Relaxed structures: CaCuPtGe2

In CaCuPtGe2, one Ca atom in 5 was replaced by Na, Sr or Hf. All runs used one cell of 25 atoms, in which the atoms and the lattice relaxed.

CaCuPtGe2 (I-4m2), relaxed in PBEsol:
{"group": "I-4m2", "cell": {"a": 4.189, "c": 10.167}, "sites": [["Ca", "2a", 0, 0, 0], ["Cu", "2c", 0, 0.5, 0.25], ["Ge", "4e", 0, 0, 0.3773], ["Pt", "2d", 0, 0.5, 0.75]]}

CaCuPtGe2 (I-4m2), relaxed in r2SCAN+D3(BJ)-ATM:
{"group": "I-4m2", "cell": {"a": 4.194, "c": 10.18}, "sites": [["Ca", "2a", 0, 0, 0], ["Cu", "2c", 0, 0.5, 0.25], ["Ge", "4e", 0, 0, 0.3776], ["Pt", "2d", 0, 0.5, 0.75]]}

Na substituting for Ca in CaCuPtGe2 (I-4m2), 1 in 5, relaxed in r2SCAN:
{"group": "I-4", "cell": {"a": 9.414, "c": 10.209}, "sites": [["Ca", "8g", 0.1004, 0.6999, 0.5007], ["Cu", "2d", 0, 0.5, 0.75], ["Cu", "8g", 0.0988, 0.2005, 0.2508], ["Ge", "4e", 0, 0, 0.3771], ["Ge", "8g", 0.0986, 0.7011, 0.8754], ["Ge", "8g", 0.0998, 0.6995, 0.122], ["Na", "2a", 0, 0, 0], ["Pt", "2c", 0, 0.5, 0.25], ["Pt", "8g", 0.1026, 0.1999, 0.7494]]}

Na substituting for Ca in CaCuPtGe2 (I-4m2), 1 in 5, relaxed in PBEsol:
{"group": "I-4", "cell": {"a": 9.367, "c": 10.166}, "sites": [["Ca", "8g", 0.1002, 0.7, 0.501], ["Cu", "2d", 0, 0.5, 0.75], ["Cu", "8g", 0.0987, 0.201, 0.2511], ["Ge", "4e", 0, 0, 0.3772], ["Ge", "8g", 0.0982, 0.7014, 0.875], ["Ge", "8g", 0.0996, 0.6991, 0.1214], ["Na", "2a", 0, 0, 0], ["Pt", "2c", 0, 0.5, 0.25], ["Pt", "8g", 0.1034, 0.1995, 0.7493]]}

Na substituting for Ca in CaCuPtGe2 (I-4m2), 1 in 5, relaxed in r2SCAN+D3(BJ)-ATM:
{"group": "I-4", "cell": {"a": 9.367, "c": 10.18}, "sites": [["Ca", "8g", 0.1004, 0.6998, 0.5007], ["Cu", "2d", 0, 0.5, 0.75], ["Cu", "8g", 0.0988, 0.2005, 0.2507], ["Ge", "4e", 0, 0, 0.3777], ["Ge", "8g", 0.0986, 0.7012, 0.8759], ["Ge", "8g", 0.0997, 0.6995, 0.1214], ["Na", "2a", 0, 0, 0], ["Pt", "2c", 0, 0.5, 0.25], ["Pt", "8g", 0.1025, 0.1998, 0.7494]]}

Sr substituting for Ca in CaCuPtGe2 (I-4m2), 1 in 5, relaxed in r2SCAN:
{"group": "I-4", "cell": {"a": 9.48, "c": 10.215}, "sites": [["Ca", "8g", 0.1, 0.7006, 0.5001], ["Cu", "2d", 0, 0.5, 0.75], ["Cu", "8g", 0.1009, 0.201, 0.2516], ["Ge", "4e", 0, 0, 0.3759], ["Ge", "8g", 0.0982, 0.6994, 0.8757], ["Ge", "8g", 0.0998, 0.699, 0.124], ["Pt", "2c", 0, 0.5, 0.25], ["Pt", "8g", 0.1019, 0.2009, 0.7478], ["Sr", "2a", 0, 0, 0]]}

Sr substituting for Ca in CaCuPtGe2 (I-4m2), 1 in 5, relaxed in PBEsol:
{"group": "I-4", "cell": {"a": 9.421, "c": 10.17}, "sites": [["Ca", "8g", 0.1, 0.7005, 0.5], ["Cu", "2d", 0, 0.5, 0.75], ["Cu", "8g", 0.1012, 0.2009, 0.2516], ["Ge", "4e", 0, 0, 0.3761], ["Ge", "8g", 0.098, 0.6997, 0.8763], ["Ge", "8g", 0.0995, 0.6995, 0.1239], ["Pt", "2c", 0, 0.5, 0.25], ["Pt", "8g", 0.1018, 0.2011, 0.7476], ["Sr", "2a", 0, 0, 0]]}

Sr substituting for Ca in CaCuPtGe2 (I-4m2), 1 in 5, relaxed in r2SCAN+D3(BJ)-ATM:
{"group": "I-4", "cell": {"a": 9.434, "c": 10.185}, "sites": [["Ca", "8g", 0.1001, 0.7006, 0.5001], ["Cu", "2d", 0, 0.5, 0.75], ["Cu", "8g", 0.101, 0.2009, 0.2517], ["Ge", "4e", 0, 0, 0.3765], ["Ge", "8g", 0.0982, 0.6993, 0.8764], ["Ge", "8g", 0.0997, 0.699, 0.1234], ["Pt", "2c", 0, 0.5, 0.25], ["Pt", "8g", 0.1019, 0.2008, 0.7479], ["Sr", "2a", 0, 0, 0]]}

Hf substituting for Ca in CaCuPtGe2 (I-4m2), 1 in 5, relaxed in r2SCAN:
{"group": "I-4", "cell": {"a": 9.274, "c": 10.241}, "sites": [["Ca", "8g", 0.0981, 0.6985, 0.4994], ["Cu", "2d", 0, 0.5, 0.75], ["Cu", "8g", 0.0988, 0.1983, 0.2476], ["Ge", "4e", 0, 0, 0.3801], ["Ge", "8g", 0.0988, 0.7034, 0.1196], ["Ge", "8g", 0.1029, 0.7032, 0.8817], ["Hf", "2a", 0, 0, 0], ["Pt", "2c", 0, 0.5, 0.25], ["Pt", "8g", 0.0966, 0.1986, 0.7528]]}

Hf substituting for Ca in CaCuPtGe2 (I-4m2), 1 in 5, relaxed in PBEsol:
{"group": "I-4", "cell": {"a": 9.215, "c": 10.212}, "sites": [["Ca", "8g", 0.0984, 0.6985, 0.4996], ["Cu", "2d", 0, 0.5, 0.75], ["Cu", "8g", 0.099, 0.1986, 0.248], ["Ge", "4e", 0, 0, 0.3803], ["Ge", "8g", 0.0987, 0.7032, 0.1193], ["Ge", "8g", 0.1033, 0.7027, 0.8817], ["Hf", "2a", 0, 0, 0], ["Pt", "2c", 0, 0.5, 0.25], ["Pt", "8g", 0.0964, 0.1986, 0.753]]}

Hf substituting for Ca in CaCuPtGe2 (I-4m2), 1 in 5, relaxed in r2SCAN+D3(BJ)-ATM:
{"group": "I-4", "cell": {"a": 9.225, "c": 10.228}, "sites": [["Ca", "8g", 0.098, 0.6984, 0.4994], ["Cu", "2d", 0, 0.5, 0.75], ["Cu", "8g", 0.0991, 0.1986, 0.2483], ["Ge", "4e", 0, 0, 0.3807], ["Ge", "8g", 0.0985, 0.7039, 0.1191], ["Ge", "8g", 0.103, 0.7033, 0.8824], ["Hf", "2a", 0, 0, 0], ["Pt", "2c", 0, 0.5, 0.25], ["Pt", "8g", 0.0963, 0.1989, 0.7526]]}
